Relaxed structures from a DFT study of C on Sb's site in Sb2Se3 (Pnma)

They can include metastable forms and reference structures, such as a clean host or a free molecule. Learned potentials proposed many of the starting structures, and made any amorphous part.

A periodic cell (CSb23Se36, charge -1), relaxed in r2SCAN+rVV10:
60
Lattice="0 0 -11.609 0 -11.9659 0 -12.0115 0 0" pbc="T T T"
Sb -4.229 -9.034 -11.152
Sb -4.318 -5.026 -11.187
Se -10.43 -1.273 -11.228
Sb -4.267 -1.074 -11.194
Se -10.47 -4.998 -10.941
Se -10.346 -8.981 -10.697
Se -6.632 -9.007 -10.136
Se -6.673 -5.038 -10.086
Se -6.66 -1.046 -10.113
Sb -11.766 -2.944 -9.837
Sb -11.715 -6.873 -9.549
Se -3.49 -10.991 -9.356
Se -3.501 -3.034 -9.357
Se -3.484 -7.027 -9.346
C -10.66 -10.013 -9.166
Se -9.414 -11.226 -8.623
Se -0.237 -9.659 -8.237
Se -9.58 -2.887 -8.08
Se -9.605 -6.885 -7.918
Sb -5.66 -10.948 -7.82
Sb -5.644 -6.97 -7.767
Sb -5.671 -3.012 -7.799
Se -0.829 -0.967 -7.262
Se -0.666 -4.979 -7.187
Se -4.482 -8.976 -6.395
Se -4.467 -4.987 -6.42
Se -4.521 -0.989 -6.45
Sb -10.441 -0.937 -6.371
Sb -10.254 -4.797 -6.251
Sb -10.866 -8.707 -6.073
Sb -1.402 -7.143 -5.405
Sb -1.795 -2.92 -5.343
Se -7.641 -11.039 -5.22
Se -7.577 -7.039 -5.184
Se -7.539 -3.062 -5.194
Sb -1.851 -11.013 -5.125
Se -11.375 -2.808 -4.364
Se -11.448 -10.856 -4.218
Se -11.27 -6.755 -3.963
Sb -6.443 -9.058 -3.882
Sb -6.369 -1.034 -3.884
Sb -6.378 -5.059 -3.811
Se -2.513 -4.928 -3.539
Se -2.593 -0.948 -3.475
Se -2.511 -8.912 -3.431
Se -8.569 -5.013 -2.263
Se -8.526 -1.02 -2.283
Se -8.587 -9.013 -2.226
Sb -0.416 -4.925 -2.025
Sb -0.375 -8.96 -1.906
Sb -0.256 -0.9 -1.72
Se -5.361 -11.008 -1.509
Se -5.372 -7.004 -1.516
Se -5.35 -3.016 -1.505
Sb -7.745 -6.998 -0.462
Se -1.488 -6.898 -0.55
Sb -7.804 -2.967 -0.488
Se -1.641 -2.807 -0.542
Sb -7.725 -10.998 -0.428
Se -1.391 -10.881 -0.387

A periodic cell (CSb23Se36, charge +1), relaxed in r2SCAN+rVV10:
60
Lattice="0 0 -11.609 0 -11.9659 0 -12.0115 0 0" pbc="T T T"
Sb -4.266 -8.955 -11.17
Sb -4.254 -4.956 -11.204
Sb -4.268 -0.959 -11.171
Se -10.552 -9.438 -10.81
Se -10.543 -5.045 -10.85
Se -10.748 -0.611 -10.774
Se -6.646 -8.964 -10.116
Se -6.636 -4.971 -10.139
Se -6.642 -0.982 -10.105
C -10.362 -11.026 -9.831
Se -3.448 -10.95 -9.374
Sb -11.656 -7.062 -9.423
Se -3.459 -6.956 -9.378
Sb -11.681 -3.056 -9.404
Se -3.444 -2.978 -9.385
Se -9.541 -11.008 -8.159
Se -9.446 -7.05 -7.995
Se -9.455 -2.977 -8.018
Sb -5.639 -10.927 -7.864
Sb -5.616 -6.927 -7.801
Sb -5.606 -2.961 -7.811
Se -0.556 -5.03 -7.441
Se -0.687 -9.005 -7.289
Se -0.698 -0.999 -7.281
Se -4.494 -8.935 -6.436
Se -4.456 -4.944 -6.419
Se -4.498 -0.948 -6.438
Sb -10.202 -5.017 -6.237
Sb -10.348 -1.084 -6.199
Sb -10.363 -8.925 -6.144
Sb -1.797 -10.961 -5.45
Sb -1.775 -7.005 -5.383
Sb -1.786 -2.96 -5.382
Se -7.634 -10.989 -5.22
Se -7.568 -6.984 -5.19
Se -7.571 -3.041 -5.202
Se -11.344 -6.987 -4.384
Se -11.363 -3.002 -4.391
Se -11.465 -10.974 -4.301
Sb -6.449 -9.012 -3.851
Sb -6.477 -1.006 -3.851
Sb -6.393 -5.003 -3.799
Se -2.562 -8.921 -3.607
Se -2.572 -1.044 -3.606
Se -2.44 -4.99 -3.517
Se -8.604 -8.964 -2.252
Se -8.575 -4.98 -2.236
Se -8.621 -0.998 -2.247
Sb -0.423 -0.902 -2.085
Sb -0.443 -9.007 -2.026
Sb -0.324 -4.959 -1.852
Se -5.352 -10.96 -1.552
Se -5.394 -6.971 -1.514
Se -5.405 -2.971 -1.509
Se -1.629 -10.953 -0.709
Se -1.482 -6.99 -0.555
Se -1.431 -2.909 -0.572
Sb -7.727 -10.955 -0.51
Sb -7.761 -6.967 -0.439
Sb -7.776 -2.994 -0.437

A periodic cell (CSb23Se36, atomic moments summing to 0.5 μB), relaxed in r2SCAN+rVV10:
60
Lattice="0 0 -11.609 0 -11.9659 0 -12.0115 0 0" pbc="T T T"
Sb -4.264 -8.961 -11.177
Sb -4.264 -4.961 -11.2
Sb -4.267 -0.96 -11.176
Se -10.556 -5.022 -10.877
Se -10.454 -9.434 -10.791
Se -10.594 -0.67 -10.783
Se -6.649 -8.971 -10.117
Se -6.65 -4.975 -10.136
Se -6.641 -0.981 -10.103
C -10.261 -11.046 -9.841
Sb -11.693 -7.07 -9.534
Sb -11.719 -2.972 -9.469
Se -3.473 -10.95 -9.374
Se -3.475 -6.956 -9.373
Se -3.454 -2.984 -9.373
Se -9.445 -11.022 -8.154
Se -9.508 -7.016 -8.021
Se -9.505 -2.989 -8.023
Sb -5.664 -10.933 -7.854
Sb -5.636 -6.936 -7.797
Sb -5.618 -2.958 -7.8
Se -0.7 -9.021 -7.306
Se -0.63 -4.989 -7.341
Se -0.686 -0.968 -7.289
Se -4.506 -8.938 -6.439
Se -4.469 -4.949 -6.413
Se -4.501 -0.95 -6.438
Sb -10.355 -8.955 -6.227
Sb -10.267 -5.008 -6.227
Sb -10.332 -1.047 -6.232
Sb -1.79 -10.963 -5.426
Sb -1.762 -7 -5.4
Sb -1.76 -2.981 -5.403
Se -7.623 -10.996 -5.198
Se -7.573 -6.99 -5.186
Se -7.567 -3.036 -5.198
Se -11.356 -7.018 -4.382
Se -11.374 -2.977 -4.351
Se -11.458 -10.966 -4.289
Sb -6.44 -9.005 -3.847
Sb -6.389 -5.006 -3.807
Sb -6.455 -1.017 -3.839
Se -2.555 -8.936 -3.587
Se -2.562 -1.025 -3.578
Se -2.457 -4.99 -3.533
Se -8.594 -8.962 -2.25
Se -8.611 -0.999 -2.252
Se -8.57 -4.98 -2.232
Sb -0.422 -0.909 -2.06
Sb -0.442 -9.02 -2
Sb -0.331 -4.963 -1.89
Se -5.345 -10.96 -1.536
Se -5.404 -6.965 -1.503
Se -5.412 -2.976 -1.504
Se -1.602 -10.952 -0.643
Se -1.507 -6.975 -0.578
Se -1.454 -2.931 -0.581
Sb -7.733 -10.955 -0.498
Sb -7.778 -6.971 -0.423
Sb -7.79 -2.987 -0.434

A periodic cell (CSb23Se36, charge -1), relaxed in r2SCAN+rVV10:
60
Lattice="0 0 -11.609 0 -11.9659 0 -12.0115 0 0" pbc="T T T"
Sb -4.23 -4.958 -11.153
Sb -4.32 -9.018 -11.148
Sb -4.338 -0.89 -11.15
Se -10.471 -9.014 -10.994
Se -10.488 -5.03 -10.979
Se -10.475 -1.047 -10.993
Se -6.621 -4.988 -10.076
Se -6.651 -8.982 -10.013
Se -6.663 -0.98 -10.024
Sb -11.698 -7.037 -9.686
Sb -11.703 -3.012 -9.687
Sb -11.666 -11.005 -9.633
Se -3.445 -2.994 -9.352
Se -3.459 -10.96 -9.334
Se -3.45 -6.968 -9.35
Se -9.509 -10.984 -8.062
Se -9.547 -6.988 -8.055
Se -9.548 -3.012 -8.057
Sb -5.644 -6.956 -7.86
Sb -5.636 -2.99 -7.873
Sb -5.665 -10.942 -7.756
Se -0.668 -8.986 -7.3
Se -0.69 -4.987 -7.263
Se -0.663 -0.987 -7.299
Se -4.455 -8.946 -6.464
Se -4.483 -0.975 -6.451
Se -4.51 -4.967 -6.386
Sb -10.292 -8.985 -6.265
Sb -10.282 -1.023 -6.267
Sb -10.308 -5.003 -6.244
Sb -1.753 -10.949 -5.376
Sb -1.797 -6.944 -5.368
Sb -1.783 -2.987 -5.377
Se -7.483 -10.991 -5.208
Se -7.647 -7.048 -5.068
Se -7.646 -2.969 -5.046
Se -11.387 -10.974 -4.312
Se -11.406 -6.982 -4.331
Se -11.399 -2.994 -4.327
Sb -6.276 -8.956 -3.924
Sb -6.256 -1.059 -3.911
Sb -6.485 -5.012 -3.697
Se -2.529 -4.972 -3.552
Se -2.529 -0.984 -3.554
Se -2.535 -8.972 -3.549
Se -8.57 -4.993 -2.116
Se -8.252 -0.548 -2.073
Se -8.26 -9.401 -2.048
Sb -0.364 -8.952 -2.003
Sb -0.336 -4.956 -2.008
Sb -0.359 -0.958 -2.008
Se -5.36 -6.98 -1.456
Se -5.364 -2.981 -1.478
Se -5.522 -10.959 -1.432
C -7.448 -10.965 -1.321
Se -1.543 -2.965 -0.651
Se -1.555 -10.937 -0.649
Se -1.544 -6.942 -0.649
Sb -7.684 -7.152 -0.312
Sb -7.682 -2.817 -0.323

A periodic cell (CSb23Se36, charge +1), relaxed in r2SCAN+rVV10:
60
Lattice="0 0 -11.609 0 -11.9659 0 -12.0115 0 0" pbc="T T T"
Sb -4.228 -4.96 -11.261
Se -10.444 -9.02 -10.987
Sb -4.276 -8.934 -11.033
Se -10.461 -5.045 -10.986
Se -10.469 -1.064 -10.989
Sb -4.274 -1.005 -11.015
Se -6.656 -4.965 -10.154
Se -6.648 -8.969 -9.99
Se -6.66 -0.955 -10.018
Sb -11.654 -11.006 -9.661
Sb -11.66 -7.04 -9.665
Sb -11.673 -3.029 -9.66
Se -3.48 -6.969 -9.32
Se -3.505 -2.976 -9.295
Se -3.456 -10.964 -9.217
Se -9.521 -10.993 -8.049
Se -9.529 -6.997 -8.022
Se -9.536 -3.018 -8.035
Sb -5.74 -10.917 -7.878
Sb -5.707 -6.948 -7.843
Sb -5.717 -2.993 -7.78
Se -0.673 -8.986 -7.287
Se -0.68 -1.005 -7.288
Se -0.679 -4.991 -7.246
Se -4.537 -8.92 -6.422
Se -4.5 -4.96 -6.415
Se -4.547 -0.99 -6.399
Sb -10.314 -1.022 -6.26
Sb -10.313 -9.002 -6.249
Sb -10.308 -5.011 -6.224
Sb -1.762 -3.001 -5.356
Sb -1.754 -10.956 -5.347
Sb -1.764 -6.962 -5.346
Se -7.545 -11 -5.239
Se -7.623 -7.024 -5.051
Se -7.617 -3.015 -5.08
Se -11.402 -10.985 -4.288
Se -11.392 -7 -4.296
Se -11.396 -2.993 -4.279
Sb -6.217 -9 -4.065
Sb -6.21 -1.017 -4.094
Sb -6.39 -5.006 -3.743
Se -2.534 -8.975 -3.536
Se -2.537 -4.987 -3.536
Se -2.547 -0.988 -3.54
Se -8.317 -9.383 -2.096
Se -8.504 -4.97 -2.127
Sb -0.385 -8.971 -1.951
Sb -0.361 -4.971 -1.995
Sb -0.402 -0.969 -1.969
Se -8.364 -0.557 -2.025
C -7.391 -10.955 -1.719
Se -5.532 -10.971 -1.546
Se -5.283 -6.983 -1.43
Se -5.296 -2.954 -1.437
Se -1.594 -10.935 -0.607
Se -1.55 -6.948 -0.601
Se -1.558 -2.982 -0.607
Sb -7.638 -6.953 -0.327
Sb -7.636 -2.852 -0.315

A periodic cell (CSb23Se36, atomic moments summing to 0.5 μB), relaxed in r2SCAN+rVV10:
60
Lattice="0 0 -11.609 0 -11.9659 0 -12.0115 0 0" pbc="T T T"
Sb -4.245 -4.969 -11.204
Sb -4.299 -8.975 -11.094
Sb -4.305 -0.958 -11.086
Se -10.464 -9.01 -10.988
Se -10.479 -5.033 -10.984
Se -10.477 -1.054 -10.99
Se -6.654 -4.983 -10.124
Se -6.657 -8.986 -10.023
Se -6.655 -0.97 -10.016
Sb -11.685 -7.032 -9.672
Sb -11.695 -3.019 -9.675
Sb -11.659 -11.002 -9.641
Se -3.457 -10.958 -9.279
Se -3.473 -6.971 -9.339
Se -3.49 -2.98 -9.329
Se -9.517 -10.985 -8.052
Se -9.544 -6.991 -8.037
Se -9.548 -3.012 -8.046
Sb -5.687 -10.94 -7.814
Sb -5.672 -6.95 -7.831
Sb -5.683 -2.982 -7.823
Se -0.672 -8.984 -7.295
Se -0.685 -4.982 -7.25
Se -0.669 -0.991 -7.29
Se -4.501 -8.931 -6.432
Se -4.503 -4.965 -6.4
Se -4.521 -0.982 -6.425
Sb -10.306 -8.99 -6.256
Sb -10.298 -1.024 -6.262
Sb -10.306 -5.004 -6.233
Sb -1.752 -10.948 -5.353
Sb -1.778 -6.948 -5.36
Sb -1.77 -2.982 -5.361
Se -7.506 -10.994 -5.229
Se -7.629 -7.033 -5.064
Se -7.626 -2.996 -5.07
Se -11.393 -10.975 -4.295
Se -11.398 -6.987 -4.313
Se -11.393 -2.992 -4.305
Sb -6.248 -8.983 -3.984
Sb -6.252 -1.036 -3.976
Sb -6.434 -5.006 -3.72
Se -2.537 -8.966 -3.54
Se -2.531 -4.974 -3.546
Se -2.538 -0.98 -3.543
Se -8.284 -9.379 -2.094
Se -8.532 -4.983 -2.125
Se -8.295 -0.584 -2.082
Sb -0.375 -8.956 -1.981
Sb -0.353 -4.96 -1.999
Sb -0.378 -0.958 -1.982
C -7.38 -10.963 -1.575
Se -5.485 -10.965 -1.51
Se -5.331 -2.973 -1.455
Se -5.324 -6.985 -1.443
Se -1.574 -10.93 -0.628
Se -1.55 -6.941 -0.624
Se -1.552 -2.967 -0.626
Sb -7.66 -7.087 -0.312
Sb -7.665 -2.874 -0.322

A periodic cell (CSb23Se36, charge +1), relaxed in r2SCAN+rVV10:
60
Lattice="0 0 -11.609 0 -11.9659 0 -12.0115 0 0" pbc="T T T"
Sb -4.321 -4.947 -11.256
Sb -4.046 -0.93 -11.107
Se -10.466 -9.009 -10.982
Sb -4.228 -8.883 -10.98
Se -10.5 -5.007 -11.01
Se -10.462 -1.053 -10.96
Se -6.729 -0.674 -10.66
Se -6.679 -4.968 -10.107
Se -6.61 -8.994 -9.954
Sb -11.678 -7.03 -9.676
Sb -11.665 -11.015 -9.641
Sb -11.696 -3.01 -9.649
Se -3.419 -11.016 -9.26
Se -3.455 -6.914 -9.306
Se -3.563 -2.903 -9.337
Se -9.537 -6.971 -8.053
Se -9.512 -10.97 -8.043
Se -9.542 -3.017 -8.038
Sb -5.727 -7.032 -7.866
Sb -5.681 -10.913 -7.758
Sb -5.726 -2.983 -7.719
Se -0.666 -8.955 -7.282
Se -0.67 -0.988 -7.3
Se -0.685 -4.989 -7.233
Se -4.516 -8.972 -6.463
Se -4.513 -4.877 -6.461
Sb -10.293 -8.98 -6.268
Sb -10.306 -1.009 -6.26
Se -4.481 -0.981 -6.347
Sb -10.294 -5.001 -6.237
Sb -1.77 -6.967 -5.354
Sb -1.744 -10.947 -5.331
Sb -1.738 -2.989 -5.346
Se -7.547 -10.999 -5.229
Se -7.546 -6.964 -5.23
Se -7.577 -2.97 -5.082
Se -11.373 -10.958 -4.304
Se -11.422 -6.99 -4.269
Se -11.366 -2.991 -4.286
Sb -6.183 -0.964 -4.055
Sb -6.545 -8.955 -3.764
Sb -6.338 -5.015 -3.809
Se -2.557 -4.966 -3.55
Se -2.548 -8.983 -3.534
Se -2.502 -0.968 -3.521
Se -8.624 -9.036 -2.223
Se -8.531 -5.098 -2.24
Sb -0.354 -8.937 -2.009
Sb -0.388 -4.955 -1.996
Sb -0.352 -0.959 -1.958
Se -8.177 -0.662 -1.936
Se -5.415 -11.037 -1.503
Se -5.353 -3.064 -1.502
Se -5.365 -7.051 -1.43
C -6.806 -0.071 -0.847
Se -1.522 -10.94 -0.592
Se -1.548 -6.95 -0.63
Se -1.571 -2.925 -0.602
Sb -7.821 -7.222 -0.497
Sb -7.742 -3.244 -0.42

A periodic cell (CSb47Se72, charge -1), relaxed in r2SCAN+rVV10:
120
Lattice="0 11.9659 11.609 0 11.9659 -11.609 -12.0115 0 11.609" pbc="T T T"
Se -0.644 10.976 -7.268
Se -0.649 14.961 -7.266
Sb -1.745 8.977 -5.333
Sb -1.734 12.967 -5.318
Sb -6.387 10.939 -3.754
Se -2.526 6.992 -3.519
Se -2.512 10.975 -3.505
Se -2.511 14.966 -3.51
Se -8.564 10.962 -2.212
Sb -0.38 2.991 -1.952
Sb -0.348 6.979 -1.963
Sb -0.328 10.979 -1.965
Sb -0.33 14.96 -1.962
Sb -0.349 18.955 -1.964
Se -5.4 8.935 -1.509
Se -5.397 12.972 -1.488
Se -1.542 4.999 -0.596
Se -1.516 8.99 -0.6
Se -1.499 12.973 -0.599
Se -1.523 16.955 -0.603
Se -1.544 20.938 -0.596
Sb -7.797 8.878 -0.493
Sb -7.753 12.968 -0.38
Sb -4.285 14.983 0.446
Sb -4.254 6.929 0.47
Sb -4.279 10.973 0.457
Sb -4.248 19.027 0.476
Se -10.493 10.975 0.661
Se -6.631 6.956 1.544
Se -6.652 10.967 1.507
Se -6.654 14.979 1.505
Sb -11.671 12.971 2.028
Se -3.476 12.979 2.217
Se -3.451 5.009 2.293
Se -3.481 8.998 2.262
Se -3.482 16.948 2.26
Se -3.447 20.94 2.289
Se -9.484 8.974 3.585
Se -9.487 12.97 3.571
Se -9.489 16.967 3.585
Sb -5.654 4.989 3.778
Sb -5.627 8.975 3.829
Sb -5.677 12.977 3.779
Sb -5.626 16.98 3.828
Sb -5.652 20.967 3.772
Se -0.631 10.983 4.341
Se -0.636 14.96 4.344
Se -0.649 6.993 4.353
Se -0.645 18.952 4.358
Se -4.452 11.004 5.143
Se -4.456 14.948 5.146
Se -4.494 7.027 5.226
Se -4.492 18.923 5.223
Se -4.464 3.033 5.257
Se -4.458 22.914 5.252
Sb -10.273 6.966 5.404
Sb -10.266 10.965 5.378
Sb -10.27 14.98 5.379
Sb -10.277 18.976 5.402
Sb -1.751 4.998 6.271
Sb -1.762 8.972 6.267
Sb -1.743 12.969 6.268
Sb -1.759 16.963 6.272
Se -7.487 12.97 6.424
Se -7.537 1.004 6.487
Se -7.552 5.025 6.48
Se -7.615 9.071 6.537
Se -7.622 16.875 6.543
Se -7.552 20.916 6.477
Se -11.386 4.993 7.337
Se -11.368 8.975 7.322
Se -11.36 12.973 7.34
Se -11.373 16.968 7.317
Sb -6.247 10.972 7.72
Sb -6.251 14.968 7.717
Sb -6.387 3.029 7.86
Sb -6.424 7.017 7.863
Sb -6.423 18.922 7.863
Se -2.529 6.988 8.088
Se -2.543 10.979 8.082
Se -2.542 14.962 8.084
Se -8.565 3.014 9.399
Se -8.556 7.088 9.426
Se -8.562 18.85 9.422
Se -8.223 11.407 9.586
Se -8.223 14.533 9.59
Sb -0.382 10.975 9.654
Se -5.404 5.044 10.096
Se -5.34 9.042 10.211
Se -5.503 12.975 10.237
Se -5.341 16.903 10.209
C -7.452 12.969 10.438
Se -1.578 12.969 11.009
Sb -7.797 5.089 11.12
Sb -7.651 9.25 11.393
Sb -7.653 16.689 11.392
Sb -4.309 11.073 12.092
Sb -4.302 14.889 12.101
Se -10.496 2.999 12.272
Se -10.468 6.986 12.274
Se -10.421 10.975 12.258
Se -10.424 14.978 12.259
Se -10.465 18.956 12.273
Se -6.63 7.028 13.151
Se -6.64 11.03 13.24
Se -6.638 14.918 13.24
Sb -11.663 5.006 13.628
Sb -11.646 9.013 13.587
Sb -11.6 12.976 13.616
Sb -11.647 16.941 13.593
Sb -11.659 20.94 13.628
Se -3.478 12.977 13.968
Se -9.486 8.988 15.194
Se -9.455 12.976 15.212
Se -9.486 16.954 15.196
Sb -5.614 12.975 15.598
Sb -10.261 10.983 17.008
Sb -10.266 14.96 17.012
Se -11.388 8.987 18.939
Se -11.377 12.971 18.948

A periodic cell (CSb47Se72, charge +1), relaxed in r2SCAN+rVV10:
120
Lattice="0 11.9659 11.609 0 11.9659 -11.609 -12.0115 0 11.609" pbc="T T T"
Se -0.649 10.982 -7.293
Se -0.654 14.964 -7.288
Sb -1.733 8.974 -5.336
Sb -1.727 12.966 -5.321
Sb -6.345 10.97 -3.799
Se -2.537 6.998 -3.535
Se -2.519 10.977 -3.515
Se -2.521 14.96 -3.515
Se -8.538 10.977 -2.238
Sb -0.37 2.996 -1.965
Sb -0.358 6.988 -1.985
Sb -0.348 10.983 -1.964
Sb -0.346 14.955 -1.969
Sb -0.362 18.951 -1.992
Se -5.38 8.959 -1.459
Se -5.369 12.977 -1.461
Se -5.375 16.988 -1.459
Se -1.537 5 -0.613
Se -1.526 8.985 -0.6
Se -1.512 12.971 -0.582
Se -1.526 16.957 -0.602
Se -1.535 20.943 -0.61
Sb -7.832 8.899 -0.532
Sb -7.749 12.969 -0.414
Sb -4.264 6.962 0.377
Sb -4.27 19.002 0.375
Sb -4.265 10.97 0.462
Sb -4.265 14.994 0.457
Se -10.497 10.985 0.624
Se -6.643 6.92 1.487
Se -6.635 10.99 1.555
Se -6.629 14.964 1.566
Sb -11.683 12.976 1.99
Se -3.467 4.974 2.285
Se -3.502 8.978 2.267
Se -3.464 12.979 2.282
Se -3.505 16.984 2.262
Se -3.461 20.981 2.283
Se -3.457 1.01 2.379
Se -9.496 12.976 3.534
Se -9.477 8.981 3.561
Sb -5.764 12.985 3.577
Se -9.486 16.962 3.563
Sb -5.689 4.954 3.815
Sb -5.651 8.909 3.809
Sb -5.65 17.056 3.808
Sb -5.684 21.008 3.811
Se -0.644 6.978 4.335
Se -0.639 10.971 4.314
Se -0.639 14.974 4.322
Se -0.642 18.966 4.333
Se -4.521 15.011 5.148
Se -4.479 6.95 5.181
Se -4.521 10.938 5.157
Se -4.472 19.011 5.176
Se -4.466 3.02 5.253
Sb -10.28 10.969 5.344
Sb -10.285 14.973 5.348
Se -4.465 22.94 5.254
Sb -10.274 6.973 5.377
Sb -10.276 18.97 5.379
Sb -1.745 8.972 6.244
Sb -1.741 16.967 6.242
Sb -1.736 4.996 6.277
Se -7.534 12.978 6.345
Sb -1.737 12.972 6.25
Se -7.541 1.008 6.481
Se -7.535 5.001 6.457
Se -7.603 9.009 6.504
Se -7.603 16.938 6.499
Se -7.529 20.948 6.46
Se -11.377 5.005 7.312
Se -11.358 8.989 7.317
Se -11.361 12.969 7.334
Se -11.36 16.953 7.322
Sb -6.169 10.99 7.467
Sb -6.169 14.959 7.472
Sb -6.351 3.009 7.813
Sb -6.388 6.998 7.84
Sb -6.385 18.943 7.841
Se -2.53 14.97 8.05
Se -2.542 6.984 8.074
Se -2.531 10.972 8.05
Se -8.541 3.009 9.368
Se -8.536 7.05 9.392
Se -8.529 18.896 9.395
Se -8.308 11.406 9.536
Se -8.3 14.562 9.52
Sb -0.373 10.977 9.64
C -7.358 12.98 9.864
Se -5.515 12.98 10.036
Se -5.282 9.033 10.173
Se -5.286 16.924 10.182
Se -1.576 12.973 10.978
Sb -7.832 5.084 11.068
Sb -7.559 9.196 11.409
Sb -7.569 16.762 11.406
Se -10.498 3.001 12.232
Se -10.454 6.99 12.239
Se -10.418 10.967 12.24
Sb -4.21 10.978 12.177
Se -10.413 14.978 12.237
Sb -4.205 14.978 12.178
Se -10.456 18.955 12.234
Se -6.648 7.064 13.102
Se -6.621 11.069 13.147
Se -6.612 14.897 13.152
Sb -11.648 5.011 13.595
Sb -11.638 9.005 13.574
Sb -11.585 12.975 13.584
Sb -11.633 16.944 13.567
Sb -11.644 20.941 13.599
Se -9.48 8.978 15.181
Se -9.451 12.974 15.2
Se -9.479 16.957 15.181
Sb -5.627 12.98 15.578
Sb -10.273 10.979 16.984
Sb -10.272 14.966 16.987
Se -11.38 8.979 18.924
Se -11.377 12.97 18.92

A periodic cell (CSb47Se72, atomic moments summing to 0.5 μB), relaxed in r2SCAN+rVV10:
120
Lattice="0 11.9659 11.609 0 11.9659 -11.609 -12.0115 0 11.609" pbc="T T T"
Se -0.621 10.975 -7.282
Se -0.622 14.959 -7.281
Sb -1.716 8.97 -5.335
Sb -1.707 12.965 -5.32
Sb -6.351 10.951 -3.77
Se -2.508 6.986 -3.53
Se -2.495 10.973 -3.515
Se -2.498 14.953 -3.51
Se -8.532 10.964 -2.221
Sb -0.35 2.993 -1.96
Sb -0.332 6.981 -1.974
Sb -0.323 10.972 -1.962
Sb -0.321 14.948 -1.96
Sb -0.333 18.943 -1.974
Se -5.37 8.949 -1.473
Se -5.364 12.967 -1.463
Se -5.369 16.985 -1.478
Se -1.517 4.998 -0.605
Se -1.506 8.98 -0.601
Se -1.488 12.961 -0.588
Se -1.506 16.945 -0.601
Se -1.516 20.93 -0.603
Sb -7.795 8.893 -0.506
Sb -7.727 12.964 -0.377
Sb -4.243 6.945 0.431
Sb -4.241 19.001 0.432
Sb -4.256 10.964 0.471
Sb -4.259 14.98 0.466
Se -10.471 10.972 0.647
Se -6.623 6.932 1.517
Se -6.624 10.977 1.544
Se -6.627 14.965 1.539
Sb -11.652 12.968 2.011
Se -3.435 4.984 2.283
Se -3.472 8.981 2.272
Se -3.445 12.971 2.264
Se -3.475 16.965 2.267
Se -3.435 20.958 2.278
Se -3.44 1.002 2.352
Se -9.454 8.971 3.573
Se -9.467 12.966 3.556
Se -9.463 16.959 3.577
Sb -5.681 12.974 3.709
Sb -5.645 4.965 3.801
Sb -5.615 8.944 3.834
Sb -5.621 17.004 3.828
Sb -5.646 20.98 3.792
Se -0.625 6.975 4.349
Se -0.62 10.971 4.332
Se -0.619 14.955 4.332
Se -0.622 18.951 4.345
Se -4.433 3.014 5.246
Se -4.457 6.979 5.205
Se -4.465 10.974 5.162
Se -4.471 14.975 5.161
Se -4.461 18.962 5.198
Se -4.437 22.92 5.246
Sb -10.251 6.967 5.39
Sb -10.249 10.961 5.364
Sb -10.252 14.969 5.368
Sb -10.253 18.965 5.392
Sb -1.719 4.987 6.277
Sb -1.726 8.967 6.262
Sb -1.719 12.964 6.266
Sb -1.726 16.957 6.257
Se -7.473 12.968 6.394
Se -7.517 0.998 6.479
Se -7.518 4.997 6.464
Se -7.582 9.026 6.529
Se -7.585 16.909 6.527
Se -7.517 20.929 6.462
Se -11.355 4.994 7.321
Se -11.34 8.977 7.32
Se -11.334 12.963 7.335
Se -11.34 16.95 7.321
Sb -6.195 10.97 7.636
Sb -6.196 14.961 7.629
Sb -6.347 3.005 7.84
Sb -6.384 6.989 7.859
Sb -6.381 18.935 7.857
Se -2.511 6.975 8.082
Se -2.513 10.969 8.073
Se -2.513 14.964 8.07
Se -8.531 2.998 9.385
Se -8.527 7.054 9.409
Se -8.524 18.88 9.411
Se -8.223 11.38 9.547
Se -8.221 14.56 9.546
Sb -0.35 10.968 9.65
C -7.318 12.969 10.088
Se -5.416 12.972 10.1
Se -5.294 9.022 10.19
Se -5.292 16.918 10.198
Se -1.551 12.967 10.99
Sb -7.796 5.069 11.096
Sb -7.585 9.2 11.408
Sb -7.587 16.738 11.409
Sb -4.234 11.009 12.125
Sb -4.225 14.937 12.135
Se -10.471 2.996 12.253
Se -10.442 6.989 12.253
Se -10.405 10.958 12.253
Se -10.404 14.967 12.252
Se -10.44 18.941 12.255
Se -6.625 7.04 13.122
Se -6.61 11.049 13.177
Se -6.601 14.896 13.182
Sb -11.627 5.004 13.611
Sb -11.627 8.999 13.586
Sb -11.577 12.965 13.602
Sb -11.624 16.932 13.585
Sb -11.625 20.93 13.616
Se -9.466 8.979 15.189
Se -9.437 12.963 15.206
Se -9.465 16.947 15.191
Sb -5.591 12.971 15.572
Sb -10.251 10.973 16.997
Sb -10.25 14.955 16.998
Se -11.355 8.971 18.938
Se -11.355 12.963 18.938
